Relaxed structures: Cd2Sn2HgTe5

In Cd2Sn2HgTe5, every Cd atom was replaced by Mg, Zn or Pb. Each began in the structure of Cd2Sn2HgTe5, and the atoms and the lattice relaxed within its symmetry.

Cd2Sn2HgTe5 (started in Cm), unstable to distortion according to a learned potential, relaxed in r2SCAN:
10
Lattice="0.0008 6.1556 -0.0001 -6.9255 3.0769 -0.0019 0.0015 3.0777 6.9462" pbc="T T T"
Te -6.906 9.234 0.05
Te -4.091 6.153 1.331
Cd -4.16 3.075 1.373
Te -1.482 3.078 2.831
Sn -1.388 6.156 2.769
Hg -5.55 6.155 4.089
Te -5.48 9.231 4.173
Te -2.768 6.156 5.614
Cd -2.765 9.233 5.584
Sn -0.026 6.157 6.907

Mg2Sn2HgTe5 (started in Cm), relaxed in r2SCAN:
10
Lattice="0.0003 6.0985 -0.0003 -6.9084 3.049 0.0322 -0.033 3.049 6.9521" pbc="T T T"
Te -6.905 9.149 0.123
Te -4.067 6.098 1.292
Mg -4.151 3.049 1.375
Sn -1.409 6.098 2.76
Te -1.543 3.048 2.89
Hg -5.542 6.098 4.089
Te -5.432 9.146 4.198
Mg -2.764 9.147 5.612
Te -2.836 6.099 5.688
Sn -0.057 6.099 6.892

Mg2Sn2HgTe5 (P1), held on the lattice of Cd2Sn2HgTe5, relaxed in PBEsol:
10
Lattice="0.0009 6.0966 -0.0022 -6.8136 3.0473 -0.0056 0.0041 3.0459 6.8365" pbc="T T T"
Te -6.797 9.146 0.022
Mg -4.103 3.047 1.347
Te -4.026 6.095 1.273
Sn -1.353 6.094 2.736
Te -1.481 3.045 2.803
Hg -5.453 6.094 4.009
Te -5.326 9.141 4.084
Te -2.787 6.096 5.545
Mg -2.686 9.143 5.51
Sn -0.03 6.096 6.815

Mg2Sn2HgTe5 (P1), held on the lattice of Cd2Sn2HgTe5, relaxed in r2SCAN:
10
Lattice="0.0008 6.1563 -0.0006 -6.9253 3.0773 -0.0018 0.0011 3.0775 6.9449" pbc="T T T"
Te -6.912 9.235 0.071
Te -4.069 6.156 1.279
Mg -4.16 3.078 1.361
Sn -1.403 6.155 2.75
Te -1.528 3.077 2.872
Hg -5.539 6.155 4.064
Te -5.415 9.232 4.16
Mg -2.749 9.234 5.589
Te -2.811 6.156 5.672
Sn -0.03 6.156 6.894
